Relaxed structures from a DFT study of interstitial Cl in GeAsSe (Pnna)

They can include metastable forms and reference structures, such as a clean host or a free molecule. Learned potentials proposed many of the starting structures, and made any amorphous part.

A periodic cell (As16ClGe16Se16, charge -1), relaxed in r2SCAN+rVV10:
49
Lattice="10.1717 0 0 0 10.1885 0 0 0 11.9088" pbc="T T T"
Cl 4.361 0.488 1.007
Se 7.434 1.511 1.301
Se 0.287 8.535 1.37
Se 1.618 1.828 1.546
Se 5.848 8.019 1.527
As 4.626 4.148 1.554
As 2.886 5.887 1.577
As 9.759 4.178 1.698
As 7.995 5.875 1.691
Ge 6.246 10.14 2.638
Ge 3.463 2.478 2.945
Ge 1.155 10.133 2.881
Ge 4.052 7.503 3.006
Ge 8.708 2.445 3.066
Ge 9.05 7.595 3.069
Ge 6.265 4.985 3.228
Ge 1.257 5.062 3.259
As 2.933 9.242 4.35
As 4.649 0.831 4.359
As 7.876 9.252 4.422
As 9.677 0.737 4.546
Se 7.172 3.345 4.665
Se 0.372 6.709 4.707
Se 2.272 3.566 4.752
Se 5.259 6.46 4.779
Se 4.811 3.728 7.059
Se 9.86 3.667 7.187
Se 8.089 6.891 7.25
Se 2.925 6.857 7.264
As 7.298 0.97 7.386
As 5.515 9.434 7.446
As 2.164 0.968 7.46
As 0.425 9.385 7.521
Ge 3.872 5.2 8.647
Ge 6.219 2.746 8.693
Ge 8.979 5.255 8.699
Ge 1.073 2.672 8.851
Ge 6.604 7.775 8.9
Ge 1.571 7.785 8.997
Ge 8.896 0.129 9.075
Ge 3.863 0.158 9.062
As 7.279 4.348 10.24
As 2.211 4.318 10.276
As 0.466 6.054 10.343
As 5.518 6.056 10.275
Se 4.782 1.904 10.355
Se 9.791 1.772 10.516
Se 2.977 8.798 10.628
Se 7.944 8.777 10.594

A periodic cell (As16ClGe16Se16, charge +1), relaxed in r2SCAN+rVV10:
49
Lattice="10.1717 0 0 0 10.1885 0 0 0 11.9088" pbc="T T T"
Se 7.237 1.556 1.37
Se 0.405 8.508 1.441
Se 5.434 8.553 1.42
Se 2.352 1.286 1.45
As 9.726 4.24 1.626
As 7.975 5.949 1.648
As 4.684 4.197 1.708
As 2.959 5.962 1.692
Ge 6.336 10.171 2.889
Ge 8.661 2.525 3.008
Ge 1.291 10.072 2.982
Ge 3.596 2.477 3.095
Ge 4.037 7.618 3.117
Ge 9.085 7.611 3.064
Ge 1.234 5.081 3.231
Ge 6.335 5.079 3.285
As 9.755 0.875 4.465
As 8.008 9.302 4.474
As 4.706 0.847 4.556
As 2.959 9.246 4.594
Se 2.091 3.419 4.68
Se 7.263 3.455 4.705
Se 0.281 6.621 4.747
Se 5.466 6.689 4.772
Se 9.654 3.548 7.139
Se 2.9 6.736 7.138
Se 7.843 6.724 7.234
Se 4.727 3.446 7.299
As 0.412 9.41 7.399
As 2.212 0.932 7.455
As 7.247 0.895 7.51
As 5.494 9.335 7.52
Ge 4.033 5.269 8.584
Ge 0.892 2.528 8.728
Ge 8.778 5.14 8.669
Ge 1.504 7.764 8.811
Ge 6.165 2.533 9.005
Ge 6.589 7.72 8.998
Ge 3.841 0.049 9.132
Ge 8.938 0.033 9.088
As 1.934 4.526 9.701
As 0.237 6.189 10.213
As 7.209 4.284 10.384
As 5.462 6.025 10.41
Se 2.884 8.605 10.549
Se 9.815 1.683 10.561
Se 8.129 8.591 10.61
Se 4.868 1.484 10.686
Cl 2.309 3.574 11.581

A periodic cell (As16ClGe16Se16, atomic moments summing to 0.7 μB), relaxed in r2SCAN+rVV10:
49
Lattice="10.1717 0 0 0 10.1885 0 0 0 11.9088" pbc="T T T"
Cl 3.909 10.111 0.977
Se 7.305 1.507 1.331
Se 0.341 8.622 1.322
Se 1.85 1.88 1.457
As 2.968 5.915 1.526
Se 5.89 8.205 1.53
As 4.726 4.187 1.569
As 9.799 4.19 1.583
As 8.018 5.979 1.634
Ge 1.228 0.018 2.832
Ge 6.44 10.134 2.878
Ge 8.691 2.516 2.991
Ge 3.569 2.577 3.021
Ge 4.075 7.537 3.016
Ge 9.148 7.657 3.03
Ge 1.292 5.083 3.175
Ge 6.351 5.06 3.223
As 4.671 0.837 4.381
As 2.935 9.267 4.36
As 9.774 0.888 4.473
As 8.072 9.288 4.525
Se 7.257 3.431 4.662
Se 2.246 3.582 4.725
Se 0.426 6.704 4.659
Se 5.332 6.524 4.764
Se 4.755 3.573 7.148
Se 2.868 6.68 7.146
Se 9.771 3.498 7.213
Se 7.987 6.696 7.2
As 2.132 0.908 7.431
As 7.24 0.922 7.448
As 0.369 9.344 7.418
As 5.487 9.354 7.447
Ge 3.792 5.119 8.648
Ge 8.875 5.104 8.697
Ge 6.119 2.612 8.838
Ge 1.456 7.639 8.801
Ge 1.03 2.564 8.877
Ge 6.573 7.666 8.858
Ge 3.787 0.021 9.039
Ge 8.886 0.022 9.057
As 2.123 4.263 10.277
As 7.187 4.276 10.306
As 0.376 5.99 10.265
As 5.441 6.003 10.26
Se 4.685 1.683 10.467
Se 2.831 8.589 10.469
Se 7.976 8.613 10.535
Se 9.79 1.616 10.551

A periodic cell (As16ClGe16Se16, charge +1), relaxed in r2SCAN+rVV10:
49
Lattice="10.1717 0 0 0 10.1885 0 0 0 11.9088" pbc="T T T"
Se 0.355 8.551 1.309
Se 5.422 8.575 1.304
Se 2.145 1.586 1.375
Se 7.18 1.577 1.37
As 4.676 4.101 1.64
As 9.781 4.173 1.619
As 2.95 5.844 1.573
As 8.052 5.916 1.573
Ge 6.314 10.14 2.844
Ge 1.227 10.15 2.809
Ge 4.011 7.582 2.947
Ge 8.632 2.516 3.008
Ge 9.115 7.596 2.98
Ge 3.556 2.492 3.079
Ge 1.264 5.048 3.224
Ge 6.353 5.068 3.174
As 9.721 0.833 4.404
As 2.882 9.225 4.39
As 7.993 9.244 4.409
As 4.634 0.791 4.46
Se 5.437 6.68 4.634
Se 2.182 3.487 4.736
Se 7.262 3.506 4.685
Se 0.333 6.671 4.669
Se 9.837 3.654 7.108
Se 2.781 6.593 7.095
As 2.114 0.923 7.245
As 0.337 9.323 7.267
As 7.183 0.931 7.353
As 5.485 9.331 7.353
Se 5.022 3.815 7.509
Se 7.643 6.463 7.549
Ge 1.127 2.66 8.657
Ge 1.357 7.611 8.671
Ge 3.796 0.13 8.845
Ge 3.724 5.3 8.832
Ge 8.927 4.958 8.853
Ge 8.831 10.135 8.874
Ge 6.247 2.441 9.033
Ge 6.388 7.834 9.067
Se 9.853 1.576 10.339
As 2.09 4.227 10.313
As 0.393 6.041 10.309
Se 2.753 8.742 10.325
Se 4.628 1.573 10.539
As 7.991 3.365 10.517
As 4.619 6.89 10.531
Se 7.97 8.737 10.582
Cl 6.235 5.119 10.942

A periodic cell (As16ClGe16Se16, charge -1), relaxed in r2SCAN+rVV10:
49
Lattice="10.1717 0 0 0 10.1885 0 0 0 11.9088" pbc="T T T"
Se 7.351 1.463 1.199
Se 0.143 8.736 1.173
Se 2.038 1.668 1.26
Se 5.458 8.5 1.289
As 4.604 4.285 1.457
As 2.833 5.952 1.53
As 9.715 4.221 1.617
As 7.988 5.941 1.651
Ge 1.167 0.025 2.72
Ge 6.322 10.181 2.712
Ge 3.523 2.605 2.881
Ge 3.951 7.619 2.921
Ge 8.549 2.54 2.999
Ge 9.118 7.702 2.958
Ge 1.168 5.14 3.245
Ge 6.228 5.054 3.157
As 4.623 0.911 4.245
As 2.84 9.313 4.282
As 9.703 0.881 4.404
Se 6.664 3.073 4.403
Se 0.744 7.162 4.444
As 7.936 9.31 4.392
Se 2.21 3.541 4.642
Se 5.318 6.648 4.644
Cl 9.098 4.771 4.878
Se 7.951 6.597 7.23
Se 4.672 3.434 7.313
Se 2.834 6.613 7.274
Se 9.841 3.342 7.395
As 7.239 0.883 7.549
As 0.407 9.309 7.539
As 5.484 9.305 7.502
As 2.157 0.878 7.576
Ge 8.879 5.029 8.739
Ge 3.757 5.043 8.779
Ge 6.572 7.586 8.884
Ge 6.102 2.515 8.992
Ge 1.462 7.601 8.954
Ge 1.048 2.47 9.103
Ge 3.818 10.13 9.142
Ge 8.891 10.15 9.154
As 5.448 5.945 10.329
As 2.102 4.236 10.446
As 7.196 4.224 10.376
As 0.33 5.94 10.368
Se 4.694 1.54 10.649
Se 2.91 8.52 10.614
Se 7.958 8.521 10.581
Se 9.804 1.471 10.729

A periodic cell (As16ClGe16Se16, charge -1), relaxed in r2SCAN+rVV10:
49
Lattice="10.1717 0 0 0 10.1885 0 0 0 11.9088" pbc="T T T"
Cl 6.045 6.799 0.69
Se 0.542 8.634 1.313
Se 4.834 9.452 1.294
Se 7.344 1.752 1.415
As 8.384 5.7 1.377
Se 2.176 1.669 1.508
As 4.731 4.234 1.593
As 3.035 6.027 1.602
As 10.132 4.045 1.733
Ge 9.18 7.576 2.796
Ge 1.317 0.006 2.938
Ge 6.293 0.192 2.851
Ge 4.086 7.842 2.91
Ge 6.551 5.131 2.976
Ge 3.656 2.616 3.124
Ge 8.797 2.568 3.128
Ge 1.438 5.168 3.279
As 7.963 9.176 4.261
Se 5.711 6.874 4.386
As 9.71 0.75 4.476
As 4.701 0.95 4.598
Se 0.327 6.762 4.627
As 2.971 9.313 4.557
Se 7.346 3.646 4.684
Se 2.312 3.626 4.82
Se 2.688 6.565 7.032
Se 4.635 3.29 7.082
Se 7.998 6.685 7.235
Se 9.715 3.422 7.251
As 2.041 0.824 7.444
As 5.484 9.306 7.402
As 7.238 0.872 7.465
As 0.298 9.244 7.487
Ge 3.69 4.968 8.443
Ge 8.822 5.044 8.725
Ge 6.052 2.525 8.845
Ge 1.436 7.534 8.821
Ge 0.968 2.478 8.92
Ge 6.506 7.614 8.854
Ge 3.765 10.136 8.985
Ge 8.826 10.133 9.122
As 5.247 5.896 10.069
As 2.127 4.179 10.24
As 7.054 4.247 10.269
As 0.365 5.89 10.301
Se 2.949 8.453 10.427
Se 4.62 1.56 10.496
Se 9.755 1.532 10.612
Se 7.836 8.579 10.593

A periodic cell (As32ClGe32Se32, charge -1), relaxed in r2SCAN+rVV10:
97
Lattice="10.1717 10.1885 0 10.1717 -10.1885 0 10.1717 0 -11.9088" pbc="T T T"
Se 20.479 8.79 -10.771
Se 15.681 -1.647 -10.675
Se 17.615 1.47 -10.741
Se 12.27 1.692 -10.686
Se 20.702 -1.541 -10.563
Se 25.759 -1.55 -10.56
Se 27.561 1.634 -10.567
Se 22.508 1.638 -10.546
As 14.871 -5.971 -10.374
As 18.189 -4.176 -10.354
As 23.207 -4.114 -10.365
As 14.781 4.346 -10.45
As 23.266 5.916 -10.386
As 19.917 -5.939 -10.349
As 19.926 4.255 -10.332
As 18.195 5.992 -10.31
Ge 11.396 0.038 -9.243
Ge 16.541 0.022 -9.234
Ge 26.677 0.039 -9.071
Ge 21.569 0.067 -9.057
Ge 14.196 -2.551 -9.041
Ge 13.739 2.613 -9.05
Ge 19.314 7.737 -8.976
Ge 18.824 -7.607 -8.917
Ge 19.27 -2.497 -8.914
Ge 24.332 -2.493 -8.897
Ge 18.757 2.587 -8.936
Ge 23.928 2.613 -8.89
Ge 16.512 -5.056 -8.762
Ge 21.583 -5.052 -8.753
Ge 16.441 5.118 -8.794
Ge 21.555 5.161 -8.685
As 13.097 -0.842 -7.688
As 14.848 0.925 -7.684
Se 10.965 -2.969 -7.525
As 8.029 -0.832 -7.496
As 18.143 -0.818 -7.52
As 23.254 -0.809 -7.46
As 9.792 0.902 -7.543
As 19.879 0.948 -7.477
As 25.01 0.922 -7.471
Se 16.882 3.165 -7.546
Se 17.429 -6.626 -7.253
Se 15.577 -3.456 -7.302
Se 20.679 -3.468 -7.251
Se 12.391 3.553 -7.31
Se 15.568 6.692 -7.253
Se 22.547 3.585 -7.224
Cl 19.405 4.773 -6.988
Se 7.979 -3.571 -4.655
Se 18.139 -3.518 -4.681
Se 9.789 3.507 -4.671
Se 14.853 -6.721 -4.624
Se 13.018 -3.555 -4.645
Se 14.861 3.501 -4.635
Se 13.046 6.681 -4.638
Se 20.025 3.368 -4.486
As 5.492 -0.891 -4.389
As 10.549 -0.877 -4.422
As 20.73 -0.852 -4.356
As 15.628 -0.849 -4.431
As 7.217 0.875 -4.406
As 12.3 0.867 -4.436
As 17.395 0.888 -4.395
As 22.471 0.894 -4.303
Ge 8.88 5.097 -3.173
Ge 8.899 -5.136 -3.142
Ge 13.934 -5.127 -3.142
Ge 13.975 5.107 -3.145
Ge 6.619 -2.568 -2.985
Ge 11.635 -2.553 -2.986
Ge 16.711 -2.553 -3.037
Ge 6.12 2.538 -2.962
Ge 11.221 2.561 -3.014
Ge 16.285 2.557 -2.972
Ge 11.652 7.643 -2.959
Ge 11.197 -7.708 -2.766
Ge 3.826 -0.032 -2.775
Ge 8.902 0.013 -2.809
Ge 13.966 0.011 -2.815
Ge 19.039 -0.001 -2.76
As 15.623 -4.208 -1.586
As 7.206 4.244 -1.557
As 12.293 4.228 -1.555
As 10.54 5.967 -1.554
As 12.303 -5.941 -1.461
As 10.539 -4.207 -1.535
As 17.375 4.228 -1.539
As 15.647 5.99 -1.544
Se 2.917 -1.629 -1.292
Se 8.017 -1.584 -1.318
Se 13.052 -1.581 -1.332
Se 18.076 -1.614 -1.33
Se 4.723 1.573 -1.291
Se 9.823 1.614 -1.335
Se 14.865 1.599 -1.312
Se 9.77 -8.713 -1.15

A periodic cell (As32ClGe32Se32, charge +1), relaxed in r2SCAN+rVV10:
97
Lattice="10.1717 10.1885 0 10.1717 -10.1885 0 10.1717 0 -11.9088" pbc="T T T"
Se 20.706 -1.598 -10.587
Se 25.773 -1.588 -10.592
Se 17.428 1.578 -10.57
Se 22.521 1.598 -10.605
Se 27.651 1.585 -10.626
Se 15.619 -1.598 -10.547
Se 12.506 1.344 -10.473
Se 20.754 8.555 -10.52
As 14.858 -5.945 -10.349
As 19.942 -5.936 -10.344
As 13.116 -4.193 -10.327
As 18.2 -4.202 -10.344
As 23.318 -4.193 -10.292
As 14.875 4.224 -10.256
As 19.926 4.232 -10.335
As 18.172 5.97 -10.327
Ge 16.528 0 -9.064
Ge 21.621 0.007 -9.114
Ge 26.716 0.013 -9.133
Ge 11.474 -0.098 -8.954
Ge 18.873 -7.641 -8.949
Ge 14.227 -2.557 -8.865
Ge 19.298 -2.538 -8.906
Ge 24.397 -2.529 -8.881
Ge 18.837 2.552 -8.918
Ge 23.934 2.561 -8.947
Ge 19.272 7.636 -8.904
Ge 13.78 2.52 -8.84
Ge 16.541 -5.102 -8.749
Ge 21.613 -5.073 -8.734
Ge 16.524 5.121 -8.685
Ge 21.604 5.109 -8.742
As 8.017 -0.851 -7.502
As 18.223 -0.855 -7.48
As 23.302 -0.831 -7.503
As 9.768 0.891 -7.478
As 19.963 0.892 -7.506
As 25.055 0.908 -7.531
As 13.171 -0.916 -7.364
As 14.901 0.867 -7.407
Se 17.455 -6.701 -7.281
Se 12.294 3.485 -7.253
Se 22.529 3.511 -7.274
Se 10.495 -3.522 -7.229
Se 15.669 -3.52 -7.232
Se 20.702 -3.489 -7.236
Se 17.422 3.494 -7.243
Se 15.65 6.748 -7.21
Se 7.862 -3.467 -4.762
Se 13.095 -3.393 -4.797
Se 19.806 3.527 -4.826
Se 14.935 -6.696 -4.696
Se 18.144 -3.454 -4.583
Se 9.785 3.541 -4.649
Se 14.866 3.517 -4.645
Se 13.059 6.703 -4.649
As 10.573 -0.749 -4.502
As 22.477 0.822 -4.498
As 7.229 0.885 -4.456
As 15.661 -0.858 -4.36
As 20.694 -0.894 -4.414
As 5.453 -0.834 -4.442
As 17.382 0.899 -4.4
As 12.341 0.973 -4.429
Ge 14.234 -4.897 -3.386
Ge 11.052 -7.7 -3.255
Ge 8.764 -5.05 -3.302
Ge 13.965 5.119 -3.158
Ge 11.664 -2.413 -3.112
Ge 8.905 5.124 -3.137
Ge 6.538 -2.509 -3.025
Ge 6.175 2.549 -2.988
Ge 11.202 2.6 -2.979
Ge 16.277 2.574 -2.973
Ge 11.659 7.658 -2.978
Ge 16.79 -2.468 -2.89
Ge 3.809 0.034 -2.812
Ge 8.906 0.035 -2.846
Ge 19.061 0.047 -2.795
Ge 13.975 0.057 -2.804
As 12.12 -5.692 -2.317
As 10.418 -4.032 -1.75
As 17.377 4.284 -1.587
As 15.625 6.027 -1.568
As 15.656 -4.193 -1.52
As 7.229 4.237 -1.545
As 12.302 4.26 -1.537
As 10.561 6.008 -1.533
Se 9.829 -8.479 -1.378
Se 8.05 -1.628 -1.392
Se 13.04 -1.578 -1.369
Se 2.874 -1.532 -1.319
Se 4.847 1.527 -1.321
Se 9.788 1.612 -1.325
Se 14.869 1.633 -1.293
Se 18.203 -1.503 -1.236
Cl 12.49 -6.575 -0.387

A periodic cell (As32ClGe32Se32, atomic moments summing to 0.7 μB), relaxed in r2SCAN+rVV10:
97
Lattice="10.1717 10.1885 0 10.1717 -10.1885 0 10.1717 0 -11.9088" pbc="T T T"
Cl 14.081 -0.076 -10.911
Se 20.686 -1.614 -10.554
Se 25.801 -1.602 -10.615
Se 17.478 1.49 -10.594
Se 22.549 1.56 -10.617
Se 27.654 1.575 -10.574
Se 20.706 8.635 -10.616
As 13.164 -4.223 -10.374
Se 16.016 -1.931 -10.355
Se 12.034 1.868 -10.417
As 14.859 4.189 -10.368
As 19.965 4.21 -10.395
As 18.213 5.949 -10.396
As 14.909 -5.978 -10.336
As 23.284 -4.249 -10.34
As 19.97 -5.985 -10.237
As 18.203 -4.216 -10.207
Ge 11.402 0.003 -9.065
Ge 21.642 -0.01 -9.109
Ge 26.704 -0.015 -9.115
Ge 16.626 -0.036 -9.007
Ge 18.878 2.532 -8.965
Ge 23.944 2.536 -8.951
Ge 19.291 7.641 -8.969
Ge 18.857 -7.679 -8.862
Ge 24.395 -2.559 -8.943
Ge 13.749 2.584 -8.875
Ge 14.249 -2.63 -8.84
Ge 19.33 -2.538 -8.817
Ge 16.54 5.084 -8.788
Ge 21.63 5.103 -8.796
Ge 21.656 -5.092 -8.666
Ge 16.522 -5.134 -8.648
As 7.997 -0.929 -7.496
As 13.132 -0.879 -7.514
As 23.31 -0.884 -7.505
As 14.868 0.864 -7.51
As 20.024 0.934 -7.492
As 25.042 0.875 -7.515
As 18.297 -0.824 -7.38
As 9.74 0.813 -7.436
Se 10.546 -3.492 -7.307
Se 17.461 3.494 -7.309
Se 22.515 3.503 -7.307
Se 15.652 6.68 -7.289
Se 17.417 -6.762 -7.202
Se 20.784 -3.472 -7.184
Se 15.526 -3.639 -7.11
Se 12.462 3.582 -7.143
Se 14.878 -6.605 -4.741
Se 9.787 3.483 -4.651
Se 13.088 6.62 -4.722
Se 7.984 -3.505 -4.634
Se 13.028 -3.468 -4.624
Se 18.157 -3.497 -4.645
Se 14.913 3.475 -4.623
Se 19.951 3.501 -4.648
As 20.715 -0.867 -4.463
As 7.22 0.867 -4.452
As 5.473 -0.879 -4.429
As 10.544 -0.876 -4.38
As 15.637 -0.864 -4.386
As 12.299 0.86 -4.392
As 17.388 0.877 -4.385
As 22.465 0.878 -4.445
Ge 13.966 -5.081 -3.181
Ge 8.884 5.087 -3.166
Ge 13.979 5.085 -3.169
Ge 8.885 -5.097 -3.144
Ge 6.105 2.589 -3.097
Ge 11.659 7.614 -3.101
Ge 11.212 -7.64 -3.001
Ge 6.566 -2.535 -2.985
Ge 16.743 -2.545 -2.98
Ge 11.211 2.555 -2.981
Ge 11.633 -2.536 -2.937
Ge 16.312 2.546 -2.936
Ge 3.795 0.008 -2.843
Ge 8.87 0.032 -2.801
Ge 13.971 0.008 -2.774
Ge 19.078 -0.011 -2.809
As 12.311 -5.973 -1.568
As 15.634 -4.219 -1.572
As 7.196 4.212 -1.596
As 12.298 4.241 -1.561
As 10.562 5.994 -1.609
As 15.635 5.983 -1.565
As 10.552 -4.234 -1.535
As 17.392 4.244 -1.52
Se 2.843 -1.62 -1.421
Se 4.711 1.664 -1.426
Se 9.808 -8.594 -1.327
Se 7.963 -1.563 -1.317
Se 13.051 -1.574 -1.282
Se 18.153 -1.585 -1.316
Se 9.791 1.615 -1.309
Se 14.884 1.597 -1.28

A periodic cell (As16ClGe16Se16, charge -1), relaxed in r2SCAN+rVV10:
49
Lattice="10.1717 0 0 0 10.1885 0 0 0 11.9088" pbc="T T T"
Cl 3.913 10.079 0.87
Se 7.317 1.518 1.298
Se 0.341 8.633 1.298
Se 1.747 2 1.536
As 2.972 5.918 1.506
As 4.732 4.196 1.552
As 9.793 4.207 1.623
Se 6.029 8.083 1.632
As 8.057 5.958 1.689
Ge 1.266 0.04 2.779
Ge 6.41 10.124 2.807
Ge 8.693 2.502 2.985
Ge 3.556 2.579 2.99
Ge 4.099 7.559 2.97
Ge 9.167 7.676 3.03
Ge 1.317 5.088 3.183
Ge 6.339 5.064 3.233
As 4.675 0.839 4.342
As 2.951 9.28 4.327
As 9.79 0.871 4.443
As 8.058 9.313 4.489
Se 7.227 3.392 4.648
Se 2.334 3.649 4.75
Se 0.467 6.738 4.654
Se 5.254 6.476 4.776
Se 9.765 3.485 7.206
Se 4.75 3.569 7.17
Se 2.865 6.681 7.152
Se 7.968 6.691 7.198
As 2.143 0.9 7.45
As 0.368 9.346 7.407
As 7.216 0.915 7.458
As 5.462 9.344 7.456
Ge 3.786 5.124 8.662
Ge 8.862 5.094 8.687
Ge 1.449 7.645 8.806
Ge 1.03 2.565 8.877
Ge 6.099 2.598 8.868
Ge 6.566 7.666 8.867
Ge 3.783 0.011 9.081
Ge 8.884 0.023 9.05
As 2.107 4.269 10.286
As 7.185 4.277 10.311
As 0.355 5.99 10.257
As 5.437 6.006 10.278
Se 4.694 1.656 10.519
Se 2.807 8.581 10.498
Se 7.967 8.623 10.537
Se 9.797 1.61 10.55

A periodic cell (As16ClGe16Se16, charge -1), relaxed in r2SCAN+rVV10:
49
Lattice="10.1717 0 0 0 10.1885 0 0 0 11.9088" pbc="T T T"
Cl 1.358 7.125 0.836
Se 2.189 1.638 1.446
As 3.318 5.564 1.419
Se 5.603 8.598 1.354
Se 9.702 9.408 1.361
Se 7.205 1.636 1.604
As 9.765 4.186 1.605
As 8.044 5.954 1.637
As 5.014 3.885 1.863
Ge 4.085 7.474 2.809
Ge 1.126 0.056 2.853
Ge 1.43 5.064 2.99
Ge 9.052 7.769 2.976
Ge 6.338 10.146 3.018
Ge 3.606 2.442 3.2
Ge 8.746 2.562 3.174
Ge 6.481 5.069 3.355
As 2.805 9.041 4.265
Se 0.557 6.796 4.392
As 4.527 0.638 4.547
As 9.784 0.888 4.644
As 8.012 9.291 4.633
Se 2.15 3.559 4.718
Se 5.398 6.703 4.673
Se 7.503 3.632 4.898
Se 7.817 6.616 7.146
Se 9.769 3.434 7.247
Se 4.649 3.521 7.33
Se 2.867 6.725 7.352
As 7.177 0.91 7.515
As 2.143 0.969 7.532
As 5.426 9.343 7.509
As 0.424 9.363 7.508
Ge 8.839 5.104 8.635
Ge 3.735 5.104 8.836
Ge 6.521 7.631 8.88
Ge 0.99 2.599 8.986
Ge 6.097 2.578 8.98
Ge 1.456 7.713 9.007
Ge 3.784 0.05 9.131
Ge 8.876 0.024 9.073
As 7.201 4.285 10.341
As 0.226 6.014 10.3
As 2.006 4.304 10.431
As 5.441 6.001 10.383
Se 8.034 8.525 10.498
Se 4.693 1.631 10.647
Se 9.72 1.613 10.615
Se 2.851 8.713 10.658

A periodic cell (As32ClGe32Se32, charge +1), relaxed in r2SCAN+rVV10:
97
Lattice="10.1717 10.1885 0 10.1717 -10.1885 0 10.1717 0 -11.9088" pbc="T T T"
Se 15.617 -1.592 -10.607
Se 20.712 -1.605 -10.588
Se 25.805 -1.581 -10.613
Se 12.349 1.604 -10.591
Se 17.431 1.587 -10.621
Se 22.545 1.599 -10.571
Se 27.612 1.593 -10.573
Se 20.726 8.604 -10.616
As 23.294 -4.24 -10.365
As 14.879 4.212 -10.375
As 19.961 4.234 -10.367
As 18.213 5.978 -10.393
As 14.855 -6.017 -10.296
As 19.979 -5.973 -10.302
As 13.132 -4.25 -10.339
As 18.25 -4.213 -10.311
Ge 11.449 0.001 -9.11
Ge 16.538 -0.002 -9.12
Ge 21.619 -0.002 -9.115
Ge 26.7 -0.005 -9.095
Ge 24.392 -2.552 -8.958
Ge 18.843 2.557 -8.969
Ge 19.298 7.648 -8.956
Ge 18.856 -7.644 -8.907
Ge 14.213 -2.551 -8.932
Ge 19.326 -2.55 -8.891
Ge 13.787 2.549 -8.939
Ge 23.919 2.545 -8.863
Ge 16.544 5.11 -8.784
Ge 16.546 -5.092 -8.742
Ge 21.658 -5.099 -8.714
Ge 21.607 5.102 -8.737
As 8.043 -0.878 -7.508
As 13.125 -0.865 -7.511
As 18.212 -0.853 -7.513
As 23.287 -0.892 -7.52
As 9.788 0.87 -7.499
As 14.874 0.878 -7.517
As 19.945 0.901 -7.536
As 25.032 0.855 -7.482
Se 10.514 -3.479 -7.267
Se 15.644 -3.476 -7.268
Se 17.452 3.528 -7.294
Se 15.636 6.693 -7.287
Se 17.443 -6.686 -7.249
Se 20.755 -3.488 -7.239
Se 12.436 3.517 -7.235
Se 22.485 3.513 -7.23
Se 20.073 3.719 -4.832
Se 12.963 6.56 -4.831
Se 14.908 -6.605 -4.69
Se 18.133 -3.505 -4.668
As 20.715 -0.845 -4.662
As 22.469 0.931 -4.684
Se 9.786 3.514 -4.661
Se 13.083 -3.443 -4.64
As 5.586 -0.768 -4.537
As 17.261 0.841 -4.544
Se 7.639 -3.715 -4.37
As 15.555 -0.934 -4.426
As 10.546 -0.844 -4.406
As 12.303 0.899 -4.423
As 7.302 0.999 -4.445
Se 15.205 3.797 -4.396
Ge 11.326 -7.505 -3.271
Ge 11.548 7.607 -3.266
Ge 13.999 -5.032 -3.16
Ge 8.876 5.102 -3.169
Ge 8.965 -5.191 -3.08
Ge 19.009 -0.053 -3.08
Ge 3.832 0.151 -3.088
Ge 13.901 5.282 -3.082
Ge 11.655 -2.505 -2.983
Ge 16.733 -2.544 -2.998
Ge 6.138 2.62 -3.014
Ge 11.217 2.583 -3
Ge 16.419 2.418 -2.873
Ge 6.428 -2.323 -2.847
Ge 13.954 0.021 -2.796
Ge 8.903 0.073 -2.794
As 12.313 -5.965 -1.603
Se 20.022 1.596 -1.639
As 12.278 4.262 -1.552
As 10.558 6.052 -1.623
Se 12.975 8.73 -1.633
As 10.587 -4.177 -1.547
As 15.649 -4.178 -1.531
As 7.219 4.254 -1.54
As 4.657 -3.3 -1.417
Se 18.203 -1.519 -1.417
Se 4.66 1.615 -1.427
As 18.179 3.395 -1.438
Se 7.96 -1.462 -1.264
Se 13.035 -1.549 -1.301
Se 14.884 1.579 -1.276
Se 9.825 1.653 -1.307
Cl 6.295 -5.046 -0.969

A periodic cell (As16ClGe16Se16, charge +1), relaxed in r2SCAN+rVV10:
49
Lattice="10.1717 0 0 0 10.1885 0 0 0 11.9088" pbc="T T T"
Se 7.261 1.587 1.373
Se 0.381 8.544 1.389
Se 5.409 8.583 1.351
Se 2.155 1.485 1.484
As 9.799 4.19 1.635
As 8.025 5.886 1.601
As 4.699 4.195 1.739
As 2.958 5.946 1.689
Ge 6.326 10.176 2.84
Ge 8.684 2.514 3.04
Ge 9.078 7.606 2.997
Ge 1.246 10.1 2.953
Ge 3.552 2.512 3.116
Ge 4.047 7.626 3.058
Ge 1.252 5.092 3.263
Ge 6.38 5.081 3.278
As 7.964 9.255 4.438
As 4.679 0.831 4.497
As 9.71 0.818 4.487
As 2.937 9.245 4.518
Se 7.286 3.471 4.722
Se 0.282 6.679 4.713
Se 5.506 6.737 4.717
Se 2.142 3.497 4.761
Se 9.632 3.491 7.145
Se 2.91 6.782 7.066
Se 7.839 6.656 7.222
Se 4.712 3.36 7.303
As 0.395 9.384 7.402
As 2.217 0.887 7.454
As 7.258 0.877 7.508
As 5.506 9.313 7.492
Ge 3.984 5.245 8.478
Ge 0.866 2.446 8.73
Ge 8.748 5.077 8.684
Ge 1.487 7.709 8.777
Ge 6.151 2.477 9.03
Ge 6.564 7.665 8.961
Ge 3.846 10.155 9.129
Ge 8.917 10.17 9.098
As 1.898 4.479 9.587
As 0.226 6.133 10.207
As 7.158 4.258 10.4
As 5.394 5.982 10.352
Se 2.861 8.529 10.53
Se 9.795 1.644 10.576
Se 8.094 8.523 10.592
Se 4.967 1.294 10.705
Cl 2.723 3.672 11.381
